Crystal record: InAuSb2 (C2/m)

This crystal was modelled from InGaSb2 (Cm; itself made from InSb by substitution) by replacing Ga by Au.

GPAW relaxed the cell in PBE, with GPAW's PBE PAW data sets, plane waves to 550 eV, Gaussian smearing of 0.1 eV. A copy was also relaxed with the machine-learned potential MACE-MPA-0.

Computing times, on virtual CPUs of a shared server
Method | k-points | One run
PBE (GPAW) | 9×9×7 | 4.5 min on 2 CPUs
r2SCAN (VASP) | 9×9×7 | not given
MACE-MPA-0 | n/a | under 1 s on 1 CPU
One run is the wall time to compute the 4-atom cell from scratch, at fixed geometry with those k-points, plus any analysis of its bands, orbitals and charges, which differs between methods.

A machine-learned potential finds that this structure, once disturbed, distorts and gains at least 55 meV per atom. The density of states is a broadened average over interpolated bands, and can be 20% or more from the value at the Fermi level itself. The Fermi velocity is from interpolated bands, which at times puts it 10 to 20% too low.

data_InAuSb2
_symmetry_space_group_name_H-M 'C2/m'
_symmetry_Int_Tables_number 12
_cell_length_a 6.683
_cell_length_b 5.367
_cell_length_c 6.451
_cell_angle_alpha 90
_cell_angle_beta 118.22
_cell_angle_gamma 90
loop_
_atom_site_label
_atom_site_fract_x
_atom_site_fract_y
_atom_site_fract_z
Au1 0 0.5 0.5
In1 0 0.5 0
Sb1 0.0286 0 0.2843

Formation energy (eV/atom): PBE gives −0.022, MACE-MPA-0 gives −0.025
Volume per atom (Å³): PBE gives 25.48, MACE-MPA-0 gives 26.05
Density of states at E_F (states/eV per atom): PBE gives 0.48
Mean Fermi velocity (10⁵ m/s): PBE gives 8.3

It has no band gap in PBE.

At 0 K, MACE-MPA-0 finds it unstable against strain.